Relaxed structures: HfCr3C2N2

In HfCr3C2N2, a fraction x of the Hf atoms was replaced by Ti. Every composition used one cell of 16 atoms with 2 of these sites, and the atoms and the lattice relaxed.

HfCr3C2N2 (P-1), relaxed in r2SCAN:
{"group": "P-1", "cell": {"a": 2.867, "b": 4.911, "c": 5.954, "alpha": 113.55, "beta": 103.93, "gamma": 90.01}, "sites": [["C", "2i", 0.1301, 0.4814, 0.2604], ["Cr", "1e", 0.5, 0.5, 0], ["Cr", "2i", 0.254, 0.2776, 0.508], ["Hf", "1a", 0, 0, 0], ["N", "2i", 0.3649, 0.0384, 0.7298]]}

HfCr3C2N2 (P-1), relaxed in HSE06:
{"group": "P-1", "cell": {"a": 2.846, "b": 4.863, "c": 5.935, "alpha": 113.42, "beta": 103.87, "gamma": 90.01}, "sites": [["C", "2i", 0.1299, 0.487, 0.2599], ["Cr", "1e", 0.5, 0.5, 0], ["Cr", "2i", 0.2533, 0.2848, 0.507], ["Hf", "1a", 0, 0, 0], ["N", "2i", 0.3622, 0.0307, 0.7245]]}

HfCr3C2N2 (started in P-1), relaxed in HSEsol:
{"group": "C2/m", "cell": {"a": 11.47, "b": 2.823, "c": 4.82, "beta": 114.18}, "sites": [["C", "4i", 0.1299, 0, 0.4871], ["Cr", "2d", 0, 0.5, 0.5], ["Cr", "4i", 0.2467, 0.5, 0.7168], ["Hf", "2a", 0, 0, 0], ["N", "4i", 0.1378, 0.5, 0.9677]]}

HfTiCr6C4N4 (P-1), relaxed in HSE06:
{"group": "P-1", "cell": {"a": 5.57, "b": 5.572, "c": 5.89, "alpha": 76.77, "beta": 62.12, "gamma": 60.3}, "sites": [["C", "2i", 0.192, 0.3207, 0.2616], ["C", "2i", 0.3008, 0.1731, 0.7475], ["Cr", "1c", 0, 0.5, 0], ["Cr", "1d", 0.5, 0, 0], ["Cr", "2i", 0.233, 0.4853, 0.5062], ["Cr", "2i", 0.2623, 0.0132, 0.5014], ["Hf", "1e", 0.5, 0.5, 0], ["N", "2i", 0.1939, 0.8406, 0.2658], ["N", "2i", 0.2931, 0.672, 0.7325], ["Ti", "1a", 0, 0, 0]]}

HfTiCr6C4N4 (P-1), relaxed in HSEsol:
{"group": "P-1", "cell": {"a": 5.521, "b": 5.523, "c": 5.86, "alpha": 76.8, "beta": 62.22, "gamma": 60.3}, "sites": [["C", "2i", 0.1921, 0.3212, 0.2617], ["C", "2i", 0.3004, 0.1728, 0.7473], ["Cr", "1c", 0, 0.5, 0], ["Cr", "1d", 0.5, 0, 0], ["Cr", "2i", 0.2348, 0.4867, 0.5054], ["Cr", "2i", 0.2611, 0.0118, 0.5014], ["Hf", "1e", 0.5, 0.5, 0], ["N", "2i", 0.1948, 0.8415, 0.2662], ["N", "2i", 0.2925, 0.6711, 0.7321], ["Ti", "1a", 0, 0, 0]]}

TiCr3C2N2 (started in C2/m), relaxed in HSE06:
{"group": "P-1", "cell": {"a": 2.746, "b": 4.763, "c": 5.833, "alpha": 113.86, "beta": 103.6, "gamma": 90.02}, "sites": [["C", "2i", 0.1272, 0.4732, 0.2547], ["Cr", "1e", 0.5, 0.5, 0], ["Cr", "2i", 0.2492, 0.2697, 0.498], ["N", "2i", 0.371, 0.0382, 0.7421], ["Ti", "1a", 0, 0, 0]]}

TiCr3C2N2 (started in C2/m), relaxed in HSEsol:
{"group": "P-1", "cell": {"a": 2.725, "b": 4.721, "c": 5.803, "alpha": 113.77, "beta": 103.57, "gamma": 90.02}, "sites": [["C", "2i", 0.1273, 0.4728, 0.2548], ["Cr", "1e", 0.5, 0.5, 0], ["Cr", "2i", 0.2492, 0.2679, 0.4979], ["N", "2i", 0.3708, 0.0392, 0.7416], ["Ti", "1a", 0, 0, 0]]}
